Tetragonal MgCu2SnSe4 from first principles

The starting structure is a calculated one from the Open Quantum Materials Database.

r2SCAN: meta-GGA DFT (our DFT code), gave the structure
HSE06: hybrid DFT (VASP), at the r2SCAN geometry
PBEsol: plane-wave DFT (our DFT code), relaxed for itself
SevenNet-0: machine-learned potential, relaxed for itself

Computing times, on virtual CPUs of a shared AMD EPYC server
Method | k-points | One run
r2SCAN (our DFT code) | 6×6×6 | 81 s on 1 CPU
PBEsol (our DFT code) | 6×6×6 | 54 s on 1 CPU
rSCAN (VASP) | 6×6×6 | not given
MS0 (VASP) | 6×6×6 | not given
B3LYP (VASP) | 3×3×3 | not given
HSE06 (VASP) | 4×4×4 | not given
SevenNet-0 | n/a | under 1 s on 1 CPU
One run is the wall time to compute the 8-atom cell from scratch, at fixed geometry with those k-points, plus any analysis of its bands, orbitals and charges, which differs between methods. Semilocal runs correct the energies, forces and stresses of B3LYP (VASP) for a coarse k-mesh, and a single run's time leaves them out.

Property | Method and value
Band gap (eV) | r2SCAN gives 0.27, HSE06 gives 0.98, PBEsol gives 0.00
Formation energy (eV/atom) | r2SCAN gives −0.615, PBEsol gives −0.487, SevenNet-0 gives −0.521
Volume per atom (Å³) | r2SCAN gives 24.00, PBEsol gives 23.59, SevenNet-0 gives 24.74
Bulk modulus (GPa) | PBEsol gives 60, SevenNet-0 gives 49
Shear modulus (GPa) | PBEsol gives 21, SevenNet-0 gives 13
Debye temperature from elasticity (K) | PBEsol gives 234, SevenNet-0 gives 190
Highest TO phonon at Γ (cm⁻¹) | r2SCAN gives 284, PBEsol gives 281, SevenNet-0 gives 256

The r2SCAN gap is so narrow that the bands may be crossed or inverted. The hybrid B3LYP in the program VASP disagrees on the band gap, giving 1.27 eV.

At 0 K, r2SCAN finds no imaginary vibration at the zone centre.

{"space_group": "I-4 (No. 82)", "abc_angstrom": [5.754, 5.754, 11.598], "angles": [90, 90, 90], "sites": [["Mg", "2b", 0, 0, 0.5], ["Cu", "2a", 0, 0, 0], ["Cu", "2d", 0.5, 0, 0.25], ["Se", "8g", 0.2733, 0.25, 0.3761], ["Sn", "2c", 0, 0.5, 0.25]]}

Mg has 4 Se at 2.57 Å; Cu has 4 Se at 2.42 to 2.43 Å; Sn has 4 Se at 2.58 Å.